Monoclinic Bi2BrI5 from first principles

The starting structure is that of BiI3 (P-31m), with 1/6 of the I replaced by Br in one ordered arrangement.

Method
Our DFT code relaxed the cell in PBE+D3(BJ), with our DFT code's soft PAW datasets, plane waves to 420 eV, Gaussian smearing of 0.02 eV. That geometry also served for the hybrid HSE06 (VASP). A copy was also relaxed with the machine-learned potential PET-OMat-S+D3(BJ).

Computing times, on virtual CPUs of a shared Intel Xeon (Granite Rapids) server
Method | k-points | One run
PBE+D3(BJ) (our DFT code) | 4×4×4 | 71 s on 2 CPUs
r2SCAN+rVV10 (our DFT code) | 4×4×4 | 1.9 min on 1 CPU
HSE06 (VASP) | 2×2×2 | not given
PET-OMat-S+D3(BJ) | n/a | under 1 s on 1 CPU
One run is the wall time to compute the 8-atom cell from scratch, at fixed geometry with those k-points, plus any analysis of its bands, orbitals and charges, which differs between methods.

Spin-orbit coupling is left out of the properties listed below, though the crystal holds Bi and I. The formation energy's elemental references include the Br2 molecule and the I2 molecule.

Structure
The crystal is monoclinic (Cm). Its primitive cell in JSON:
{"lattice_angstrom": [[3.7514, -6.4198, 0.0174], [3.7514, 6.4198, 0.0174], [0.033, 0.0, 6.8708]], "species": ["Br", "I", "I", "I", "I", "I", "Bi", "Bi"], "fractional": [[0.3478, 0.3478, 0.7583], [0.6722, 0.0006, 0.734], [0.3246, 0.9958, 0.2565], [0.0006, 0.6722, 0.734], [0.6611, 0.6611, 0.2685], [0.9958, 0.3246, 0.2565], [0.3334, 0.6645, 0.9961], [0.6645, 0.3334, 0.9961]]}

Properties
Band gap (eV): PBE+D3(BJ) gives 2.17, HSE06 gives 2.86
Formation energy (eV/atom): PBE+D3(BJ) gives −0.817, PET-OMat-S+D3(BJ) gives −0.821
Volume per atom (Å³): PBE+D3(BJ) gives 41.37, PET-OMat-S+D3(BJ) gives 41.43
Bulk modulus (GPa): PBE+D3(BJ) gives 11, PET-OMat-S+D3(BJ) gives 10

In PBE+D3(BJ) the gap is indirect; the valence edge is mainly I p; the conduction edge is mainly Bi p.

Stability
At 0 K, PBE+D3(BJ) finds no imaginary vibration at the zone centre.